Relaxed structures: CHBr3

In CHBr3, every C atom was replaced by Si, Ge or Sn. Each began in the structure of CHBr3, and the atoms and the lattice relaxed within its symmetry.

CHBr3 (P63), relaxed in r2SCAN+D3(BJ):
{"group": "P6_3", "cell": {"a": 6.292, "c": 6.95}, "sites": [["Br", "6c", 0.0586, 0.7027, 0.4991], ["C", "2b", "1/3", "2/3", 0.579], ["H", "2b", "1/3", "2/3", 0.7348]]}

CHBr3 (P63), relaxed in rVV10:
{"group": "P6_3", "cell": {"a": 6.251, "c": 6.852}, "sites": [["Br", "6c", 0.0545, 0.7066, 0.4977], ["C", "2b", "1/3", "2/3", 0.5793], ["H", "2b", "1/3", "2/3", 0.7385]]}

SiHBr3 (P63), relaxed in rVV10:
{"group": "P6_3", "cell": {"a": 7.005, "c": 6.723}, "sites": [["Br", "6c", 0.0694, 0.7313, 0.4749], ["H", "2b", "1/3", "2/3", 0.8027], ["Si", "2b", "1/3", "2/3", 0.5836]]}

GeHBr3 (P63), relaxed in r2SCAN+D3(BJ):
{"group": "P6_3", "cell": {"a": 7.163, "c": 6.792}, "sites": [["Br", "6c", 0.0725, 0.7335, 0.4708], ["Ge", "2b", "1/3", "2/3", 0.5881], ["H", "2b", "1/3", "2/3", 0.8106]]}

GeHBr3 (P63), relaxed in rVV10:
{"group": "P6_3", "cell": {"a": 7.05, "c": 6.745}, "sites": [["Br", "6c", 0.0599, 0.7323, 0.4689], ["Ge", "2b", "1/3", "2/3", 0.5885], ["H", "2b", "1/3", "2/3", 0.8158]]}

SnHBr3 (P63), relaxed in r2SCAN+D3(BJ):
{"group": "P6_3", "cell": {"a": 7.706, "c": 6.213}, "sites": [["Br", "6c", 0.0869, 0.7461, 0.4443], ["H", "2b", "1/3", "2/3", 0.8751], ["Sn", "2b", "1/3", "2/3", 0.6031]]}

SnHBr3 (P63), relaxed in rVV10:
{"group": "P6_3", "cell": {"a": 7.53, "c": 6.292}, "sites": [["Br", "6c", 0.0765, 0.75, 0.4438], ["H", "2b", "1/3", "2/3", 0.8759], ["Sn", "2b", "1/3", "2/3", 0.6038]]}
